Trigonal RbCoO6Cl from first principles

RbCoO6Cl was modelled from RbCoO6I (P312) by replacing I by Cl.

Our DFT code relaxed the cell in r2SCAN, with our DFT code's soft PAW datasets, plane waves to 500 eV, Gaussian smearing of 0.1 eV. A copy was also relaxed with PBEsol (our DFT code) and the machine-learned potential MACE-MPA-0.

Computing times, on virtual CPUs of a shared AMD EPYC server
Method | k-points | One run
r2SCAN (our DFT code) | 8×8×5 | 95 s on 1 CPU
r2SCAN (VASP) | 8×8×5 | not given
PBEsol (our DFT code) | 8×8×5 | 75 s on 1 CPU
TM (VASP) | 8×8×5 | not given
r2SCAN (our DFT code, second run) | 8×8×5 | 64 s on 1 CPU
MACE-MPA-0 | n/a | under 1 s on 1 CPU
PBEsol+DMFT (w2dynamics) | 10×10×6 | not given
One run is the wall time to compute the 9-atom cell from scratch, at fixed geometry with those k-points, plus any analysis of its bands, orbitals and charges, which differs between methods. DMFT's k-points and times are for primitive cells, which can have fewer atoms, and one run covers its bands and all the iterations of its loop.

r2SCAN often misses the gap of magnetic compounds like this one. Bulk RbCoO6Cl was computed with parallel spins. At its relaxed geometry under PBEsol, the lower of two antiparallel starts ends within 15 meV per magnetic atom, so the true order is left open.

Property | r2SCAN | PBEsol | MACE-MPA-0
Formation energy (eV/atom) | −0.396 | −0.464 | n/a
Spin moment per atom (μB) | 0.11 | 0.11 | n/a
Volume per atom (Å³) | 13.35 | 13.29 | 13.96
Bulk modulus (GPa) | n/a | n/a | 59
Highest TO phonon at Γ (cm⁻¹) | n/a | 751 | 643

It has no band gap in r2SCAN. The hybrid HSE06 in our DFT code has no result, as its electronic state failed the program's own checks. The hybrid HSE06 in the program VASP has no result, as it failed a test of convergence. Dynamical mean-field theory (PBEsol+DMFT in w2dynamics; U = 8.1 eV and J = 0.88 eV on Co d; a static U of 4 eV on Cl p and 8 eV on O p) describes the paramagnet at 600 K. Such results depend on U and J, and a gap is typically 0.6 eV off. The paramagnet is an insulator, whose states are 60% Co d just below the gap and 76% just above. It has a gap of about 0.3 eV and unscreened d moments of up to 0.9 μB.

At 0 K, PBEsol finds no imaginary vibration at the zone centre.

{"space_group": "P312 (No. 149)", "abc_angstrom": [4.664, 4.664, 6.379], "angles": [90, 90, 120], "sites": [["O", "6l", 0.6364, 0.0267, 0.3474], ["Co", "1d", 0.3333, 0.6667, 0.5], ["Rb", "1a", 0, 0, 0], ["Cl", "1f", 0.6667, 0.3333, 0.5]]}

Rb has 6 O at 2.83 Å; Co has 6 O at 1.84 Å; Cl has 6 O at 1.68 Å.